Relaxed structures: In2Al2Ga2Te5Se

A uniaxial stress strained In2Al2Ga2Te5Se along [010]. Positive strain is tensile. Indices refer to the conventional cell of the ordered crystal (Cm). The atoms and the rest of the lattice relaxed, so that the only stress is the imposed one.

In2Al2Ga2Te5Se (Cm), +1.5% uniaxial strain along [010], relaxed in HSE06+D3 (VASP):
{"group": "Cm", "cell": {"a": 17.849, "b": 4.167, "c": 10.734, "beta": 104.66}, "sites": [["Al", "2a", 0.132, 0, 0.4263], ["Al", "2a", 0.429, 0, 0.9024], ["Ga", "2a", 0.2566, 0.5, 0.6917], ["Ga", "2a", 0.358, 0.5, 0.5739], ["In", "2a", 0.0653, 0.5, 0.075], ["In", "2a", 0.2486, 0, 0.3166], ["Se", "2a", 0.3461, 0.5, 0.3435], ["Te", "2a", 0.0419, 0.5, 0.3351], ["Te", "2a", 0.1599, 0, 0.6797], ["Te", "2a", 0.1688, 0, 0.0523], ["Te", "2a", 0.342, 0.5, 0.9367], ["Te", "2a", 0.4516, 0, 0.6667]]}

In2Al2Ga2Te5Se (Cm), +1.5% uniaxial strain along [010], relaxed in rev-vdW-DF2 (Quantum ESPRESSO):
{"group": "Cm", "cell": {"a": 17.506, "b": 4.206, "c": 10.627, "beta": 102.73}, "sites": [["Al", "2a", 0.1289, 0, 0.4286], ["Al", "2a", 0.4286, 0, 0.9023], ["Ga", "2a", 0.2558, 0.5, 0.6943], ["Ga", "2a", 0.3601, 0.5, 0.5713], ["In", "2a", 0.0655, 0.5, 0.0729], ["In", "2a", 0.2496, 0, 0.316], ["Se", "2a", 0.35, 0.5, 0.3372], ["Te", "2a", 0.0375, 0.5, 0.3382], ["Te", "2a", 0.1561, 0, 0.6853], ["Te", "2a", 0.1726, 0, 0.0485], ["Te", "2a", 0.3397, 0.5, 0.9422], ["Te", "2a", 0.4556, 0, 0.6632]]}

In2Al2Ga2Te5Se (Cm), +1.5% uniaxial strain along [010], relaxed in r2SCAN+D3(BJ) (VASP):
{"group": "Cm", "cell": {"a": 17.69, "b": 4.172, "c": 10.697, "beta": 104.23}, "sites": [["Al", "2a", 0.13, 0, 0.4265], ["Al", "2a", 0.429, 0, 0.9021], ["Ga", "2a", 0.257, 0.5, 0.692], ["Ga", "2a", 0.3588, 0.5, 0.5735], ["In", "2a", 0.0655, 0.5, 0.0734], ["In", "2a", 0.2484, 0, 0.3181], ["Se", "2a", 0.3472, 0.5, 0.3428], ["Te", "2a", 0.0397, 0.5, 0.3349], ["Te", "2a", 0.1594, 0, 0.6809], ["Te", "2a", 0.1706, 0, 0.0519], ["Te", "2a", 0.3416, 0.5, 0.9381], ["Te", "2a", 0.4529, 0, 0.6658]]}

In2Al2Ga2Te5Se (Cm), +3% uniaxial strain along [010], relaxed in HSE06+D3 (VASP):
{"group": "Cm", "cell": {"a": 17.683, "b": 4.229, "c": 10.74, "beta": 104.73}, "sites": [["Al", "2a", 0.1322, 0, 0.4266], ["Al", "2a", 0.4284, 0, 0.9021], ["Ga", "2a", 0.2557, 0.5, 0.692], ["Ga", "2a", 0.3576, 0.5, 0.5735], ["In", "2a", 0.0659, 0.5, 0.0752], ["In", "2a", 0.2497, 0, 0.3167], ["Se", "2a", 0.3467, 0.5, 0.3437], ["Te", "2a", 0.0427, 0.5, 0.3352], ["Te", "2a", 0.1592, 0, 0.6795], ["Te", "2a", 0.1691, 0, 0.0524], ["Te", "2a", 0.3419, 0.5, 0.9366], ["Te", "2a", 0.4508, 0, 0.6664]]}

In2Al2Ga2Te5Se (Cm), +3% uniaxial strain along [010], relaxed in rev-vdW-DF2 (Quantum ESPRESSO):
{"group": "Cm", "cell": {"a": 17.328, "b": 4.269, "c": 10.622, "beta": 102.69}, "sites": [["Al", "2a", 0.1289, 0, 0.4288], ["Al", "2a", 0.4281, 0, 0.9021], ["Ga", "2a", 0.2547, 0.5, 0.6947], ["Ga", "2a", 0.3598, 0.5, 0.571], ["In", "2a", 0.0662, 0.5, 0.073], ["In", "2a", 0.2508, 0, 0.3159], ["Se", "2a", 0.3508, 0.5, 0.3371], ["Te", "2a", 0.0381, 0.5, 0.3385], ["Te", "2a", 0.1551, 0, 0.6854], ["Te", "2a", 0.173, 0, 0.0483], ["Te", "2a", 0.3395, 0.5, 0.9423], ["Te", "2a", 0.4549, 0, 0.6627]]}

In2Al2Ga2Te5Se (Cm), +3% uniaxial strain along [010], relaxed in r2SCAN+D3(BJ) (VASP):
{"group": "Cm", "cell": {"a": 17.528, "b": 4.234, "c": 10.695, "beta": 104.26}, "sites": [["Al", "2a", 0.1301, 0, 0.4267], ["Al", "2a", 0.4285, 0, 0.9019], ["Ga", "2a", 0.256, 0.5, 0.6924], ["Ga", "2a", 0.3583, 0.5, 0.5732], ["In", "2a", 0.0662, 0.5, 0.0736], ["In", "2a", 0.2495, 0, 0.318], ["Se", "2a", 0.3477, 0.5, 0.3428], ["Te", "2a", 0.0405, 0.5, 0.3352], ["Te", "2a", 0.1587, 0, 0.6808], ["Te", "2a", 0.1709, 0, 0.0518], ["Te", "2a", 0.3415, 0.5, 0.9381], ["Te", "2a", 0.452, 0, 0.6654]]}

In2Al2Ga2Te5Se (Cm), +4.5% uniaxial strain along [010], relaxed in HSE06+D3 (VASP):
{"group": "Cm", "cell": {"a": 17.489, "b": 4.291, "c": 10.731, "beta": 104.7}, "sites": [["Al", "2a", 0.1322, 0, 0.427], ["Al", "2a", 0.428, 0, 0.9018], ["Ga", "2a", 0.2545, 0.5, 0.6924], ["Ga", "2a", 0.3572, 0.5, 0.573], ["In", "2a", 0.0668, 0.5, 0.0754], ["In", "2a", 0.251, 0, 0.3168], ["Se", "2a", 0.3475, 0.5, 0.3437], ["Te", "2a", 0.0433, 0.5, 0.3355], ["Te", "2a", 0.1581, 0, 0.6796], ["Te", "2a", 0.1697, 0, 0.0525], ["Te", "2a", 0.3418, 0.5, 0.9366], ["Te", "2a", 0.45, 0, 0.6658]]}

In2Al2Ga2Te5Se (Cm), +4.5% uniaxial strain along [010], relaxed in rev-vdW-DF2 (Quantum ESPRESSO):
{"group": "Cm", "cell": {"a": 17.15, "b": 4.331, "c": 10.623, "beta": 102.72}, "sites": [["Al", "2a", 0.1288, 0, 0.429], ["Al", "2a", 0.4276, 0, 0.9018], ["Ga", "2a", 0.2536, 0.5, 0.6949], ["Ga", "2a", 0.3596, 0.5, 0.5707], ["In", "2a", 0.0669, 0.5, 0.0733], ["In", "2a", 0.252, 0, 0.316], ["Se", "2a", 0.3515, 0.5, 0.3373], ["Te", "2a", 0.0387, 0.5, 0.3387], ["Te", "2a", 0.1543, 0, 0.6853], ["Te", "2a", 0.1734, 0, 0.0485], ["Te", "2a", 0.3394, 0.5, 0.9422], ["Te", "2a", 0.4542, 0, 0.6623]]}

In2Al2Ga2Te5Se (Cm), +4.5% uniaxial strain along [010], relaxed in r2SCAN+D3(BJ) (VASP):
{"group": "Cm", "cell": {"a": 17.352, "b": 4.295, "c": 10.698, "beta": 104.3}, "sites": [["Al", "2a", 0.1302, 0, 0.427], ["Al", "2a", 0.428, 0, 0.9015], ["Ga", "2a", 0.2549, 0.5, 0.6925], ["Ga", "2a", 0.358, 0.5, 0.5727], ["In", "2a", 0.0668, 0.5, 0.074], ["In", "2a", 0.2507, 0, 0.3182], ["Se", "2a", 0.3484, 0.5, 0.343], ["Te", "2a", 0.0412, 0.5, 0.3355], ["Te", "2a", 0.1578, 0, 0.6807], ["Te", "2a", 0.1713, 0, 0.0522], ["Te", "2a", 0.3414, 0.5, 0.9378], ["Te", "2a", 0.4512, 0, 0.6649]]}

In2Al2Ga2Te5Se (Cm), +4.5% uniaxial strain along [010], other dimensions held, relaxed in HSE06+D3 (VASP):
{"group": "Cm", "cell": {"a": 17.993, "b": 4.291, "c": 10.735, "beta": 104.62}, "sites": [["Al", "2a", 0.1339, 0, 0.428], ["Al", "2a", 0.4287, 0, 0.902], ["Ga", "2a", 0.2575, 0.5, 0.6938], ["Ga", "2a", 0.3564, 0.5, 0.572], ["In", "2a", 0.0652, 0.5, 0.0751], ["In", "2a", 0.2483, 0, 0.3149], ["Se", "2a", 0.3428, 0.5, 0.3412], ["Te", "2a", 0.0464, 0.5, 0.3389], ["Te", "2a", 0.1634, 0, 0.6817], ["Te", "2a", 0.1657, 0, 0.0516], ["Te", "2a", 0.3444, 0.5, 0.9372], ["Te", "2a", 0.4474, 0, 0.6635]]}

In2Al2Ga2Te5Se (Cm), +4.5% uniaxial strain along [010], other dimensions held, relaxed in rev-vdW-DF2 (Quantum ESPRESSO):
{"group": "Cm", "cell": {"a": 17.674, "b": 4.331, "c": 10.629, "beta": 102.74}, "sites": [["Al", "2a", 0.1306, 0, 0.4293], ["Al", "2a", 0.4279, 0, 0.9029], ["Ga", "2a", 0.2564, 0.5, 0.6956], ["Ga", "2a", 0.3589, 0.5, 0.5703], ["In", "2a", 0.0655, 0.5, 0.0726], ["In", "2a", 0.2496, 0, 0.3143], ["Se", "2a", 0.3473, 0.5, 0.3358], ["Te", "2a", 0.0419, 0.5, 0.3413], ["Te", "2a", 0.1592, 0, 0.6861], ["Te", "2a", 0.1697, 0, 0.0475], ["Te", "2a", 0.3414, 0.5, 0.9428], ["Te", "2a", 0.4516, 0, 0.6614]]}

In2Al2Ga2Te5Se (Cm), +4.5% uniaxial strain along [010], other dimensions held, relaxed in r2SCAN+D3(BJ) (VASP):
{"group": "Cm", "cell": {"a": 17.843, "b": 4.295, "c": 10.694, "beta": 104.16}, "sites": [["Al", "2a", 0.1321, 0, 0.428], ["Al", "2a", 0.4286, 0, 0.902], ["Ga", "2a", 0.2577, 0.5, 0.694], ["Ga", "2a", 0.3569, 0.5, 0.5717], ["In", "2a", 0.0653, 0.5, 0.0735], ["In", "2a", 0.2484, 0, 0.3163], ["Se", "2a", 0.3442, 0.5, 0.3406], ["Te", "2a", 0.0445, 0.5, 0.3389], ["Te", "2a", 0.1627, 0, 0.6825], ["Te", "2a", 0.1675, 0, 0.0511], ["Te", "2a", 0.3437, 0.5, 0.9386], ["Te", "2a", 0.4485, 0, 0.6628]]}
